Relaxed structures: WMoSSe3

In WMoSSe3, every Mo atom was replaced by Sn or Re. Each began in the structure of WMoSSe3, and the atoms and the lattice relaxed within its symmetry.

WMoSSe3 (Pmn21), relaxed in r2SCAN+rVV10 (our DFT code):
{"group": "Pmn2_1", "cell": {"a": 3.268, "b": 5.66, "c": 12.992}, "sites": [["Mo", "2a", 0, 0.4129, 0.248], ["S", "2a", 0, 0.0812, 0.1314], ["Se", "2a", 0, 0.0808, 0.3783], ["Se", "2a", 0, 0.417, 0.8758], ["Se", "2a", 0, 0.4181, 0.619], ["W", "2a", 0, 0.0825, 0.7476]]}

WMoSSe3 (Pmn21), relaxed in LDA (SIESTA):
{"group": "Pmn2_1", "cell": {"a": 3.235, "b": 5.6, "c": 12.588}, "sites": [["Mo", "2a", 0, 0.4127, 0.2477], ["S", "2a", 0, 0.0822, 0.1271], ["Se", "2a", 0, 0.0815, 0.3844], ["Se", "2a", 0, 0.4165, 0.8813], ["Se", "2a", 0, 0.4186, 0.6127], ["W", "2a", 0, 0.0813, 0.7469]]}

WSnSSe3 (Pmn21), relaxed in rVV10 (our DFT code):
{"group": "Pmn2_1", "cell": {"a": 3.477, "b": 6.867, "c": 12.245}, "sites": [["S", "2a", 0, 0.0382, 0.1244], ["Se", "2a", 0, 0.0412, 0.3807], ["Se", "2a", 0, 0.3645, 0.8877], ["Se", "2a", 0, 0.3813, 0.6094], ["Sn", "2a", 0, 0.4002, 0.2578], ["W", "2a", 0, 0.0975, 0.7399]]}

WReSSe3 (Pmn21), relaxed in r2SCAN+rVV10 (our DFT code):
{"group": "Pmn2_1", "cell": {"a": 3.225, "b": 5.705, "c": 12.951}, "sites": [["Re", "2a", 0, 0.3874, 0.2479], ["S", "2a", 0, 0.0834, 0.1248], ["Se", "2a", 0, 0.0824, 0.3851], ["Se", "2a", 0, 0.4137, 0.8698], ["Se", "2a", 0, 0.4149, 0.6251], ["W", "2a", 0, 0.0564, 0.7475]]}

WReSSe3 (Pmn21), relaxed in rVV10 (our DFT code):
{"group": "Pmn2_1", "cell": {"a": 3.273, "b": 5.794, "c": 12.997}, "sites": [["Re", "2a", 0, 0.3865, 0.2477], ["S", "2a", 0, 0.083, 0.1229], ["Se", "2a", 0, 0.0818, 0.3876], ["Se", "2a", 0, 0.4134, 0.8716], ["Se", "2a", 0, 0.4146, 0.6229], ["W", "2a", 0, 0.0557, 0.7473]]}

WReSSe3 (Pmn21), relaxed in LDA (SIESTA):
{"group": "Pmn2_1", "cell": {"a": 3.187, "b": 5.618, "c": 12.557}, "sites": [["Re", "2a", 0, 0.3867, 0.2473], ["S", "2a", 0, 0.0826, 0.1196], ["Se", "2a", 0, 0.0809, 0.3925], ["Se", "2a", 0, 0.4141, 0.8767], ["Se", "2a", 0, 0.4151, 0.6171], ["W", "2a", 0, 0.0575, 0.7467]]}
